Relaxed structures from a DFT study of C on Ge's site in GeSe2 (I-42d)

They can include metastable forms and reference structures, such as a clean host or a free molecule. Learned potentials proposed many of the starting structures, and made any amorphous part.

A periodic cell (1 C, 15 Ge and 32 Se atoms, charge -1, net moment 1 μB), relaxed in HSE06:
48
Lattice="-11.5864 0 0 0 -11.5864 0 -5.7932 -5.7932 9.6418" pbc="T T T"
C -0.117 -0.123 0.012
Ge -11.589 -5.787 0.054
Se -10.43 -10.49 0.941
Se -7.18 -1.375 1.062
Se -4.3 -10.138 1.233
Se -1.449 -7.284 1.183
Se -7.191 -7.207 1.242
Se -4.345 -4.332 1.163
Se -1.311 -1.204 1.155
Se -10.169 -4.363 1.294
Ge -11.661 -8.89 2.272
Ge -5.762 -2.811 2.299
Ge -5.762 -8.702 2.394
Ge -11.549 -2.767 2.377
Se -10.172 -7.451 3.433
Se -4.272 -12.994 3.477
Se -7.251 -10.167 3.516
Se -7.198 -4.244 3.513
Se -10.062 -13.01 3.65
Se -13.102 -10.175 3.618
Se -4.365 -7.27 3.641
Se -12.996 -4.201 3.581
Ge -8.69 -8.752 4.741
Ge -8.606 -14.463 4.822
Ge -2.95 -14.454 4.801
Ge -14.466 -8.654 4.864
Se -7.233 -7.316 5.924
Se -13.11 -13.005 6.019
Se -10.08 -10.164 6.027
Se -4.381 -4.269 5.988
Se -7.193 -13.064 6.103
Se -4.337 -10.102 6.065
Se -13.192 -7.18 6.13
Se -9.946 -4.359 6.078
Ge -14.504 -11.558 7.257
Ge -8.653 -11.596 7.258
Ge -8.567 -5.892 7.264
Ge -14.63 -5.694 7.485
Se -12.79 -15.748 8.311
Se -10.167 -13.018 8.394
Se -13.014 -10.138 8.421
Se -10.147 -7.228 8.382
Se -15.913 -12.993 8.5
Se -7.209 -10.147 8.456
Se -16.444 -7.169 8.603
Se -7.064 -16.236 8.653
Ge -11.528 -17.26 9.537
Ge -11.581 -11.578 9.628

A periodic cell (1 C, 15 Ge and 32 Se atoms, charge -2), relaxed in HSE06:
48
Lattice="-11.5864 0 0 0 -11.5864 0 -5.7932 -5.7932 9.6418" pbc="T T T"
Ge -5.863 -0.159 0.029
Ge -5.656 -5.707 0.083
Se -10.377 -10.395 0.98
Se -1.188 -1.2 0.966
Se -4.395 -10.186 1.08
Se -7.13 -7.276 1.107
Se -10.212 -4.335 1.073
Se -1.447 -7.278 1.201
Se -7.182 -1.576 1.271
Se -4.371 -4.34 1.405
Ge -5.766 -8.742 2.34
Ge -11.532 -2.791 2.296
Ge -11.638 -8.829 2.352
Ge -5.796 -2.917 2.935
Se -3.757 -12.709 3.35
Se -10.069 -7.352 3.398
Se -7.73 -4.711 3.423
Se -7.233 -10.16 3.526
Se -13.145 -10.218 3.567
Se -4.361 -7.328 3.61
Se -12.931 -4.18 3.579
Se -10.089 -13.129 3.664
Ge -14.348 -14.232 4.731
Ge -8.676 -8.729 4.733
Ge -2.928 -8.744 4.833
Ge -8.74 -3.173 4.769
Se -7.23 -13.212 5.843
Se -4.285 -4.192 5.82
Se -10.085 -10.236 5.886
Se -7.263 -7.36 6.048
Se -13.189 -7.215 6.063
Se -4.286 -10.137 6.164
Se -12.95 -13.083 6.266
Se -10.059 -4.348 6.351
Ge -8.649 -11.729 7.062
Ge -14.616 -5.668 7.2
Ge -14.402 -11.581 7.335
Ge -8.622 -5.925 7.353
Se -7.267 -10.269 8.297
Se -13.001 -16.018 8.421
Se -10.113 -12.993 8.385
Se -15.902 -13.024 8.478
Se -10.105 -7.341 8.516
Se -16.183 -6.972 8.499
Se -7.019 -16.207 8.603
Se -13.008 -10.135 8.564
Ge -5.846 -11.625 9.601
C -5.77 -5.804 9.583

A periodic cell (1 C, 15 Ge and 32 Se atoms, charge +2), relaxed in HSE06:
48
Lattice="-11.5864 0 0 0 -11.5864 0 -5.7932 -5.7932 9.6418" pbc="T T T"
Ge -11.576 -5.791 0.012
Ge -5.802 -5.795 0.034
Se -1.488 -7.28 1.129
Se -10.083 -4.315 1.142
Se -7.215 -1.486 1.127
Se -10.707 -10.854 1.193
Se -4.385 -10.102 1.154
Se -7.234 -7.232 1.238
Se -4.361 -4.361 1.224
Se -0.902 -0.81 1.176
Ge -5.821 -8.71 2.409
Ge -5.753 -2.849 2.377
Ge -11.8 -8.685 2.472
Ge -11.372 -2.902 2.461
Se -10.075 -7.43 3.376
Se -13.096 -4.165 3.367
Se -4.295 -12.949 3.51
Se -7.25 -10.204 3.561
Se -4.367 -7.286 3.628
Se -7.191 -4.26 3.622
Se -10.086 -13.033 3.768
Se -13.089 -10.119 3.782
Ge -2.878 -14.361 4.75
Ge -8.71 -8.814 4.772
Ge -8.588 -14.481 4.918
Ge -3.007 -8.675 4.94
Se -7.288 -7.3 5.881
Se -4.305 -4.279 5.868
Se -13.034 -13.023 6.044
Se -10.132 -10.178 6.054
Se -4.381 -10.184 6.121
Se -13.126 -7.242 6.129
Se -10.051 -4.327 6.09
Se -7.212 -13.04 6.156
Ge -8.615 -5.846 7.173
Ge -14.549 -5.703 7.18
Ge -14.469 -11.603 7.279
Ge -8.688 -11.573 7.301
Se -6.954 -16.097 8.339
Se -16.238 -7.056 8.282
Se -13.169 -15.946 8.542
Se -15.928 -13.036 8.492
Se -10.135 -13.004 8.473
Se -13.025 -10.164 8.452
Se -7.224 -10.125 8.495
Se -9.994 -7.183 8.535
C -5.801 -5.798 9.167
Ge -11.592 -17.368 9.627

A periodic cell (1 C, 15 Ge and 32 Se atoms, charge +2), relaxed in DD-RSH-CAM:
48
Lattice="-11.5864 0 0 0 -11.5864 0 -5.7932 -5.7932 9.6418" pbc="T T T"
Ge -11.576 -5.791 0.013
Ge -5.8 -5.793 0.036
Se -1.486 -7.28 1.127
Se -10.083 -4.315 1.141
Se -7.214 -1.481 1.126
Se -10.713 -10.852 1.194
Se -4.382 -10.104 1.155
Se -7.23 -7.231 1.237
Se -4.362 -4.359 1.228
Se -0.894 -0.806 1.178
Ge -5.82 -8.712 2.405
Ge -5.758 -2.849 2.377
Ge -11.803 -8.685 2.472
Ge -11.371 -2.903 2.46
Se -10.072 -7.439 3.373
Se -13.099 -4.159 3.366
Se -4.301 -12.957 3.514
Se -7.246 -10.201 3.565
Se -4.369 -7.292 3.625
Se -7.193 -4.26 3.623
Se -10.08 -13.038 3.76
Se -13.094 -10.115 3.781
Ge -2.879 -14.359 4.754
Ge -8.705 -8.813 4.776
Ge -8.584 -14.478 4.92
Ge -3.01 -8.675 4.942
Se -7.288 -7.296 5.884
Se -4.304 -4.282 5.866
Se -13.034 -13.022 6.045
Se -10.131 -10.176 6.052
Se -4.382 -10.185 6.119
Se -13.127 -7.25 6.136
Se -10.047 -4.318 6.093
Se -7.21 -13.035 6.157
Ge -8.618 -5.845 7.172
Ge -14.549 -5.704 7.178
Ge -14.471 -11.603 7.276
Ge -8.691 -11.574 7.298
Se -6.958 -16.105 8.343
Se -16.233 -7.05 8.292
Se -13.024 -10.17 8.448
Se -13.163 -15.949 8.532
Se -15.927 -13.033 8.493
Se -10.137 -13.001 8.474
Se -7.226 -10.133 8.494
Se -10.006 -7.183 8.524
C -5.8 -5.797 9.171
Ge -11.591 -17.366 9.625

A periodic cell (1 C, 15 Ge and 32 Se atoms), relaxed in DD-RSH-CAM:
48
Lattice="-11.5864 0 0 0 -11.5864 0 -5.7932 -5.7932 9.6418" pbc="T T T"
Ge -11.586 -5.799 0.05
Se -10.412 -10.403 1.001
Se -1.192 -1.231 0.983
Se -4.381 -10.137 1.143
Se -7.199 -1.437 1.141
Se -1.457 -7.25 1.218
Se -7.216 -7.227 1.197
Se -10.138 -4.364 1.24
Se -4.36 -4.351 1.211
Ge -11.685 -8.836 2.325
Ge -11.49 -2.757 2.325
Ge -5.807 -8.712 2.372
Ge -5.773 -2.858 2.371
Se -4.306 -12.99 3.516
Se -7.248 -10.168 3.543
Se -10.163 -7.423 3.465
Se -12.999 -4.164 3.491
Se -10.054 -12.999 3.635
Se -4.374 -7.294 3.6
Se -7.199 -4.286 3.596
Se -13.099 -10.154 3.679
Ge -8.637 -14.469 4.833
Ge -2.894 -14.415 4.762
Ge -8.689 -8.745 4.758
Ge -2.947 -8.683 4.859
Se -4.362 -4.262 5.943
Se -13.087 -13.007 6.034
Se -10.072 -10.175 6.021
Se -7.236 -7.314 5.957
Se -7.233 -13.069 6.108
Se -4.365 -10.116 6.091
Se -13.205 -7.207 6.145
Se -9.96 -4.359 6.115
Ge -14.501 -11.567 7.26
Ge -8.665 -11.596 7.272
Ge -8.561 -5.879 7.284
Ge -14.627 -5.69 7.283
Se -13.047 -15.92 8.397
Se -10.14 -13.014 8.442
Se -13.019 -10.151 8.429
Se -10.154 -7.24 8.376
Se -15.918 -13 8.485
Se -7.226 -10.164 8.478
Se -7.003 -16.196 8.616
Se -16.176 -6.984 8.597
Ge -11.58 -11.576 9.638
Ge -11.588 -5.783 9.562
C -5.802 -5.812 9.621

A periodic cell (1 C, 15 Ge and 32 Se atoms, charge -1, net moment 1 μB), relaxed in DD-RSH-CAM:
48
Lattice="-11.5864 0 0 0 -11.5864 0 -5.7932 -5.7932 9.6418" pbc="T T T"
C -0.118 -0.126 0.008
Ge -11.589 -5.787 0.057
Se -10.436 -10.492 0.938
Se -7.177 -1.373 1.064
Se -4.295 -10.142 1.238
Se -1.446 -7.286 1.181
Se -7.193 -7.207 1.239
Se -4.347 -4.331 1.162
Se -1.306 -1.204 1.153
Se -10.169 -4.365 1.292
Ge -11.662 -8.893 2.267
Ge -5.761 -2.81 2.296
Ge -5.762 -8.702 2.383
Ge -11.545 -2.765 2.37
Se -10.17 -7.461 3.429
Se -4.27 -13.002 3.477
Se -7.248 -10.155 3.518
Se -7.197 -4.236 3.513
Se -10.06 -13.018 3.65
Se -13.105 -10.163 3.62
Se -4.367 -7.285 3.64
Se -12.996 -4.186 3.577
Ge -8.691 -8.75 4.745
Ge -8.608 -14.468 4.825
Ge -2.95 -14.454 4.807
Ge -14.467 -8.651 4.874
Se -7.23 -7.321 5.926
Se -13.109 -13.005 6.019
Se -10.077 -10.166 6.026
Se -4.378 -4.271 5.989
Se -7.2 -13.062 6.1
Se -4.34 -10.101 6.065
Se -13.204 -7.177 6.147
Se -9.945 -4.358 6.086
Ge -14.503 -11.557 7.25
Ge -8.655 -11.597 7.256
Ge -8.562 -5.893 7.261
Ge -14.638 -5.689 7.497
Se -12.782 -15.754 8.304
Se -10.163 -13.011 8.398
Se -13.013 -10.149 8.421
Se -10.145 -7.216 8.382
Se -15.913 -12.982 8.496
Se -7.212 -10.156 8.455
Se -16.453 -7.173 8.599
Se -7.062 -16.241 8.651
Ge -11.526 -17.256 9.542
Ge -11.58 -11.579 9.632

A periodic cell (1 C, 15 Ge and 32 Se atoms, charge -2), relaxed in DD-RSH-CAM:
48
Lattice="-11.5864 0 0 0 -11.5864 0 -5.7932 -5.7932 9.6418" pbc="T T T"
Ge -5.865 -0.154 0.039
Ge -5.659 -5.709 0.087
Se -10.382 -10.398 0.974
Se -1.189 -1.194 0.965
Se -4.388 -10.186 1.086
Se -7.135 -7.277 1.11
Se -10.206 -4.331 1.061
Se -1.455 -7.277 1.194
Se -7.186 -1.576 1.271
Se -4.38 -4.338 1.41
Ge -11.643 -8.826 2.337
Ge -5.767 -8.743 2.335
Ge -11.529 -2.791 2.284
Ge -5.803 -2.913 2.938
Se -3.747 -12.731 3.341
Se -10.072 -7.364 3.397
Se -7.731 -4.704 3.426
Se -7.231 -10.157 3.527
Se -13.136 -10.199 3.578
Se -4.359 -7.336 3.606
Se -12.921 -4.175 3.578
Se -10.093 -13.136 3.662
Ge -14.344 -14.24 4.734
Ge -8.682 -8.738 4.737
Ge -2.923 -8.734 4.844
Ge -8.743 -3.174 4.773
Se -7.234 -13.213 5.845
Se -4.29 -4.188 5.826
Se -10.091 -10.241 5.891
Se -7.267 -7.364 6.043
Se -13.182 -7.21 6.076
Se -4.284 -10.141 6.157
Se -12.943 -13.083 6.26
Se -10.061 -4.343 6.36
Ge -8.649 -11.73 7.065
Ge -14.619 -5.664 7.2
Ge -14.397 -11.582 7.326
Ge -8.622 -5.928 7.346
Se -7.261 -10.272 8.292
Se -13 -16.022 8.421
Se -10.108 -12.99 8.393
Se -15.901 -13.015 8.475
Se -10.109 -7.329 8.518
Se -16.182 -6.965 8.503
Se -7.017 -16.218 8.601
Se -13.006 -10.14 8.56
Ge -5.845 -11.622 9.602
C -5.772 -5.806 9.584

A periodic cell (16 Ge and 32 Se atoms), relaxed in HSE06:
48
Lattice="-11.5864 0 0 0 -11.5864 0 -5.7932 -5.7932 9.6418" pbc="T T T"
Ge -5.798 -11.586 0.04
Ge -0.014 -11.583 0.022
Ge -11.593 -5.785 0.02
Ge -5.785 -5.784 0.039
Se -10.173 -10.138 1.223
Se -4.369 -10.141 1.237
Se -7.214 -7.239 1.227
Se -1.434 -7.235 1.218
Se -10.176 -4.342 1.234
Se -7.223 -1.455 1.237
Se -1.432 -1.448 1.23
Se -4.361 -4.343 1.253
Ge -11.597 -8.683 2.422
Ge -5.794 -8.687 2.436
Ge -11.59 -2.886 2.438
Ge -5.789 -2.888 2.445
Se -4.337 -13.057 3.633
Se -10.132 -13.05 3.632
Se -13.035 -10.101 3.641
Se -7.238 -10.114 3.64
Se -10.139 -7.262 3.621
Se -4.343 -7.263 3.637
Se -7.232 -4.308 3.645
Se -13.025 -4.311 3.656
Ge -8.692 -14.475 4.845
Ge -14.484 -8.681 4.848
Ge -8.698 -8.689 4.829
Ge -14.485 -14.479 4.854
Se -7.265 -13.031 6.049
Se -10.116 -10.14 6.038
Se -4.317 -10.136 6.05
Se -7.284 -7.241 6.04
Se -10.123 -4.335 6.05
Se -13.063 -13.032 6.064
Se -13.061 -7.236 6.053
Se -4.324 -4.34 6.059
Ge -8.689 -11.579 7.248
Ge -14.48 -11.573 7.265
Ge -14.49 -5.786 7.258
Ge -8.697 -5.791 7.25
Se -7.239 -10.153 8.447
Se -13.035 -15.961 8.468
Se -7.246 -15.952 8.451
Se -15.923 -12.999 8.47
Se -10.136 -12.993 8.462
Se -13.022 -10.159 8.469
Se -15.934 -7.208 8.465
Se -10.146 -7.204 8.46

A periodic cell (16 Ge and 32 Se atoms), relaxed in DD-RSH-CAM:
48
Lattice="-11.5864 0 0 0 -11.5864 0 -5.7932 -5.7932 9.6418" pbc="T T T"
Ge -5.798 -11.585 0.039
Ge -0.015 -11.582 0.026
Ge -11.594 -5.783 0.023
Ge -5.787 -5.783 0.041
Se -10.175 -10.136 1.225
Se -4.376 -10.14 1.241
Se -7.211 -7.239 1.229
Se -1.432 -7.234 1.22
Se -10.179 -4.341 1.234
Se -7.217 -1.454 1.239
Se -1.432 -1.447 1.231
Se -4.365 -4.343 1.255
Ge -11.598 -8.682 2.422
Ge -5.796 -8.686 2.44
Ge -11.592 -2.885 2.438
Ge -5.79 -2.888 2.448
Se -10.131 -13.054 3.632
Se -4.337 -13.061 3.635
Se -13.037 -10.096 3.642
Se -7.24 -10.11 3.643
Se -10.14 -7.264 3.621
Se -4.344 -7.264 3.639
Se -13.026 -4.307 3.657
Se -7.232 -4.302 3.65
Ge -8.692 -14.473 4.849
Ge -14.485 -8.68 4.85
Ge -8.7 -8.688 4.831
Ge -14.486 -14.48 4.857
Se -10.114 -10.138 6.04
Se -4.315 -10.136 6.05
Se -7.29 -7.239 6.043
Se -10.123 -4.334 6.05
Se -13.065 -13.03 6.063
Se -7.268 -13.029 6.052
Se -13.065 -7.236 6.055
Se -4.326 -4.34 6.062
Ge -8.691 -11.578 7.248
Ge -14.48 -11.572 7.263
Ge -14.489 -5.785 7.258
Ge -8.701 -5.79 7.252
Se -7.239 -10.157 8.447
Se -13.036 -15.963 8.47
Se -7.247 -15.957 8.452
Se -15.924 -12.991 8.471
Se -10.137 -12.986 8.465
Se -13.023 -10.161 8.468
Se -15.935 -7.201 8.465
Se -10.147 -7.204 8.463

A periodic cell (1 C, 15 Ge and 32 Se atoms, charge -1, net moment 1 μB), relaxed in HSE06:
48
Lattice="-11.5864 0 0 0 -11.5864 0 -5.7932 -5.7932 9.6418" pbc="T T T"
Ge -5.808 -5.771 0.013
Ge -0.108 -5.737 0.098
Se -10.222 -10.654 0.996
Se -1.153 -1.294 0.987
Se -4.376 -10.126 1.152
Se -7.227 -7.233 1.206
Se -4.368 -4.355 1.239
Se -10.15 -4.346 1.239
Se -7.201 -1.449 1.166
Se -1.598 -7.001 1.332
Ge -11.682 -8.83 2.198
Ge -5.813 -8.709 2.389
Ge -5.777 -2.861 2.404
Ge -11.485 -2.779 2.376
Se -10.213 -7.347 3.548
Se -4.317 -12.994 3.561
Se -7.287 -10.117 3.568
Se -4.382 -7.307 3.632
Se -7.215 -4.28 3.626
Se -12.999 -4.161 3.574
Se -10.058 -13.021 3.702
Se -13.128 -10.168 3.675
Ge -2.899 -14.405 4.825
Ge -8.74 -8.661 4.766
Ge -2.937 -8.741 4.849
Ge -8.631 -14.471 4.901
Se -10.108 -10.163 5.983
Se -7.222 -7.318 6.006
Se -4.35 -4.285 5.984
Se -13.128 -12.985 6.123
Se -7.217 -13.049 6.138
Se -13.18 -7.202 6.059
Se -4.398 -10.084 6.162
Se -9.941 -4.345 6.203
Ge -8.678 -11.544 7.248
Ge -14.572 -11.558 7.334
Ge -8.502 -5.857 7.345
Ge -14.607 -5.768 7.276
Se -13.044 -15.971 8.403
Se -10.161 -12.963 8.419
Se -7.244 -10.093 8.423
Se -10.096 -7.232 8.442
Se -13.06 -10.136 8.474
Se -16.185 -7.126 8.465
Se -15.993 -12.976 8.576
Se -6.895 -16.245 8.687
C -17.267 -5.941 9.616
Ge -11.575 -5.797 9.594

A periodic cell (1 C, 15 Ge and 32 Se atoms, charge -1, net moment 1 μB), relaxed in DD-RSH-CAM:
48
Lattice="-11.5864 0 0 0 -11.5864 0 -5.7932 -5.7932 9.6418" pbc="T T T"
Ge -5.808 -5.769 0.011
Ge -0.11 -5.734 0.094
Se -10.217 -10.667 1.004
Se -1.143 -1.29 0.99
Se -4.382 -10.124 1.153
Se -7.22 -7.233 1.205
Se -4.37 -4.356 1.239
Se -10.155 -4.342 1.234
Se -7.201 -1.449 1.165
Se -1.594 -6.989 1.34
Ge -11.693 -8.844 2.176
Ge -5.813 -8.708 2.394
Ge -5.777 -2.861 2.402
Ge -11.483 -2.777 2.379
Se -10.225 -7.368 3.524
Se -4.318 -12.999 3.564
Se -7.285 -10.12 3.569
Se -4.382 -7.306 3.634
Se -7.212 -4.278 3.627
Se -13 -4.156 3.574
Se -10.055 -13.022 3.706
Se -13.125 -10.164 3.676
Ge -14.485 -14.404 4.828
Ge -8.746 -8.665 4.755
Ge -2.937 -8.741 4.848
Ge -8.63 -14.474 4.901
Se -10.104 -10.165 5.983
Se -7.231 -7.321 5.998
Se -4.346 -4.285 5.987
Se -13.13 -12.982 6.123
Se -7.224 -13.045 6.137
Se -13.186 -7.202 6.062
Se -4.396 -10.085 6.16
Se -9.935 -4.346 6.209
Ge -14.573 -11.558 7.335
Ge -8.678 -11.542 7.254
Ge -8.498 -5.859 7.349
Ge -14.606 -5.766 7.281
Se -13.043 -15.971 8.406
Se -10.159 -12.963 8.423
Se -7.244 -10.088 8.421
Se -10.093 -7.231 8.444
Se -13.061 -10.137 8.474
Se -16.19 -7.118 8.467
Se -15.994 -12.974 8.575
Se -6.893 -16.243 8.69
C -17.266 -5.936 9.619
Ge -11.575 -5.798 9.595
